Relaxed structures: TiPtSe2Te2

Sheets with different numbers of (0001) layers were taken from layered TiPtSe2Te2, stacked as in the bulk. Each sheet stands free in vacuum, and its atoms and in-plane lattice relaxed.

TiPtSe2Te2 (P3m1), relaxed in PBE+D3(BJ) (GPAW):
{"group": "P3m1", "cell": {"a": 3.782, "c": 11.114}, "sites": [["Pt", "1a", 0, 0, 0.5099], ["Se", "1b", "1/3", "2/3", 0.6295], ["Se", "1c", "2/3", "1/3", 0.8594], ["Te", "1b", "1/3", "2/3", 0.1385], ["Te", "1c", "2/3", "1/3", 0.3806], ["Ti", "1a", 0, 0, 0.9821]]}

A sheet of TiPtSe2Te2 (P3m1), 1 layer, relaxed in PBE+D3(BJ) (GPAW):
6
Lattice="3.7778 0 0 -1.8889 3.2717 0 0 0 21.5904" pbc="T T F"
Se 0 2.181 6.489
Pt 0 0 7.844
Te 1.889 1.091 9.276
Te 0 2.181 11.973
Ti 0 0 13.738
Se 1.889 1.091 15.088

A sheet of TiPtSe2Te2 (P3m1), 2 layers, relaxed in PBE+D3(BJ) (GPAW):
12
Lattice="3.7767 0 0 -1.8884 3.2708 0 0 0 32.746" pbc="T T F"
Se 0 2.181 6.477
Pt 0 0 7.831
Te 1.888 1.09 9.266
Te 0 2.181 11.976
Ti 0 0 13.719
Se 1.888 1.09 15.087
Se 0 2.181 17.654
Pt 0 0 18.988
Te 1.888 1.09 20.429
Te 0 2.181 23.146
Ti 0 0 24.911
Se 1.888 1.09 26.263
